Relaxed structures: HfNiGe2

One point defect at a time was put into HfNiGe2: Hf-on-Ni antisite; Ge interstitial. The perfect cell has 32 atoms. Its lattice was held, and the atoms relaxed.

HfNiGe2 (P4/nmm), relaxed in r2SCAN:
{"group": "P4/nmm", "origin": 2, "cell": {"a": 3.793, "c": 8.777}, "sites": [["Ge", "2b", 0.25, 0.75, 0.5], ["Ge", "2c", 0.25, 0.25, 0.8383], ["Hf", "2c", 0.25, 0.25, 0.2542], ["Ni", "2a", 0.25, 0.75, 0]]}

HfNiGe2 (P4/nmm), relaxed in r2SCAN+rVV10:
{"group": "P4/nmm", "origin": 2, "cell": {"a": 3.78, "c": 8.744}, "sites": [["Ge", "2b", 0.25, 0.75, 0.5], ["Ge", "2c", 0.25, 0.25, 0.8374], ["Hf", "2c", 0.25, 0.25, 0.254], ["Ni", "2a", 0.25, 0.75, 0]]}

A neutral Hf-on-Ni antisite in HfNiGe2 (P4/nmm), 32-atom cell, relaxed in r2SCAN:
{"group": "I-4m2", "cell": {"a": 7.585, "c": 17.554}, "sites": [["Ge", "2c", 0, 0.5, 0.25], ["Ge", "2d", 0, 0.5, 0.75], ["Ge", "4e", 0, 0, 0.2522], ["Ge", "8h", 0.2481, 0.2519, 0.25], ["Ge", "8i", 0, 0.2524, 0.5798], ["Ge", "8i", 0, 0.2649, 0.0932], ["Hf", "2a", 0, 0, 0], ["Hf", "8i", 0, 0.2447, 0.3724], ["Hf", "8i", 0, 0.2522, 0.8676], ["Ni", "2b", 0, 0, 0.5], ["Ni", "4f", 0, 0.5, 0.5001], ["Ni", "8g", 0.2482, 0.2482, 0]]}

A neutral Hf-on-Ni antisite in HfNiGe2 (P4/nmm), 32-atom cell, relaxed in PBEsol:
{"group": "I-4m2", "cell": {"a": 7.564, "c": 17.316}, "sites": [["Ge", "2c", 0, 0.5, 0.25], ["Ge", "2d", 0, 0.5, 0.75], ["Ge", "4e", 0, 0, 0.2524], ["Ge", "8h", 0.2481, 0.2519, 0.25], ["Ge", "8i", 0, 0.2529, 0.5816], ["Ge", "8i", 0, 0.2638, 0.0953], ["Hf", "2a", 0, 0, 0], ["Hf", "8i", 0, 0.244, 0.3735], ["Hf", "8i", 0, 0.2524, 0.8684], ["Ni", "2b", 0, 0, 0.5], ["Ni", "4f", 0, 0.5, 0.0005], ["Ni", "8g", 0.248, 0.248, 0]]}

A neutral Hf-on-Ni antisite in HfNiGe2 (P4/nmm), 32-atom cell, relaxed in r2SCAN+rVV10:
{"group": "I-4m2", "cell": {"a": 7.561, "c": 17.487}, "sites": [["Ge", "2c", 0, 0.5, 0.25], ["Ge", "2d", 0, 0.5, 0.75], ["Ge", "4e", 0, 0, 0.2478], ["Ge", "8h", 0.2482, 0.2518, 0.75], ["Ge", "8i", 0, 0.2525, 0.0802], ["Ge", "8i", 0, 0.2647, 0.5936], ["Hf", "2b", 0, 0, 0.5], ["Hf", "8i", 0, 0.2444, 0.8725], ["Hf", "8i", 0, 0.2522, 0.3678], ["Ni", "2a", 0, 0, 0], ["Ni", "4f", 0, 0.5, 0.5001], ["Ni", "8g", 0.2482, 0.2482, 0.5]]}

A neutral Ge interstitial in HfNiGe2 (P4/nmm), 32-atom cell, relaxed in r2SCAN:
{"group": "I4mm", "cell": {"a": 7.585, "c": 17.554}, "sites": [["Ge", "2a", 0, 0, 0.2981], ["Ge", "2a", 0, 0, 0.4334], ["Ge", "2a", 0, 0, 0.8342], ["Ge", "4b", 0, 0.5, 0.3349], ["Ge", "8c", 0.249, 0.249, 0.6704], ["Ge", "8d", 0, 0.2446, 0.9998], ["Ge", "8d", 0, 0.2772, 0.5069], ["Hf", "2a", 0, 0, 0.1206], ["Hf", "2a", 0, 0, 0.6204], ["Hf", "4b", 0, 0.5, 0.1271], ["Hf", "8c", 0.2487, 0.2487, 0.3782], ["Ni", "8d", 0, 0.2454, 0.7522], ["Ni", "8d", 0, 0.2719, 0.2479]]}

A neutral Ge interstitial in HfNiGe2 (P4/nmm), 32-atom cell, relaxed in PBEsol:
{"group": "I4mm", "cell": {"a": 7.564, "c": 17.316}, "sites": [["Ge", "2a", 0, 0, 0.2964], ["Ge", "2a", 0, 0, 0.4331], ["Ge", "2a", 0, 0, 0.8367], ["Ge", "4b", 0, 0.5, 0.3376], ["Ge", "8c", 0.2491, 0.2491, 0.6684], ["Ge", "8d", 0, 0.244, 0.9997], ["Ge", "8d", 0, 0.2773, 0.5073], ["Hf", "2a", 0, 0, 0.1215], ["Hf", "2a", 0, 0, 0.6216], ["Hf", "4b", 0, 0.5, 0.1276], ["Hf", "8c", 0.2477, 0.2477, 0.3773], ["Ni", "8d", 0, 0.2451, 0.7523], ["Ni", "8d", 0, 0.2741, 0.248]]}

A neutral Ge interstitial in HfNiGe2 (P4/nmm), 32-atom cell, relaxed in r2SCAN+rVV10:
{"group": "I4mm", "cell": {"a": 7.561, "c": 17.487}, "sites": [["Ge", "2a", 0, 0, 0.2978], ["Ge", "2a", 0, 0, 0.4332], ["Ge", "2a", 0, 0, 0.8348], ["Ge", "4b", 0, 0.5, 0.3355], ["Ge", "8c", 0.2491, 0.2491, 0.6699], ["Ge", "8d", 0, 0.2445, 0.9998], ["Ge", "8d", 0, 0.2769, 0.507], ["Hf", "2a", 0, 0, 0.1209], ["Hf", "2a", 0, 0, 0.6206], ["Hf", "4b", 0, 0.5, 0.1271], ["Hf", "8c", 0.2485, 0.2485, 0.3781], ["Ni", "8d", 0, 0.2452, 0.7522], ["Ni", "8d", 0, 0.2725, 0.2479]]}
